Relaxed structures: Sr2MgWO6

One point defect at a time was put into Sr2MgWO6: Mg vacancy; Sr-on-Mg antisite. The perfect cell has 40 atoms. Its lattice was held, and the atoms relaxed.

A neutral Mg vacancy in Sr2MgWO6 (I4/m), 40-atom cell, spin-polarized, relaxed in LDA (VASP):
{"group": "I4/m", "cell": {"a": 7.774, "c": 15.805}, "sites": [["Mg", "2b", 0, 0, 0.5], ["Mg", "4d", 0, 0.5, 0.25], ["O", "4e", 0, 0, 0.1362], ["O", "4e", 0, 0, 0.3758], ["O", "8g", 0, 0.5, 0.122], ["O", "8h", 0.0362, 0.2608, 0], ["O", "8h", 0.0385, 0.2568, 0.5], ["O", "16i", 0.0438, 0.7569, 0.2542], ["Sr", "16i", 0.2376, 0.7585, 0.1222], ["W", "4c", 0, 0.5, 0], ["W", "4e", 0, 0, 0.2554]]}

A neutral Sr-on-Mg antisite in Sr2MgWO6 (I4/m), 40-atom cell, relaxed in LDA (VASP):
{"group": "I4/m", "cell": {"a": 7.774, "c": 15.805}, "sites": [["Mg", "2b", 0, 0, 0.5], ["Mg", "4d", 0, 0.5, 0.25], ["O", "4e", 0, 0, 0.1393], ["O", "4e", 0, 0, 0.3768], ["O", "8g", 0, 0.5, 0.1219], ["O", "8h", 0.0682, 0.2613, 0.5], ["O", "8h", 0.0807, 0.2743, 0], ["O", "16i", 0.0291, 0.7561, 0.255], ["Sr", "2a", 0, 0, 0], ["Sr", "16i", 0.2454, 0.2507, 0.3707], ["W", "4c", 0, 0.5, 0], ["W", "4e", 0, 0, 0.2568]]}
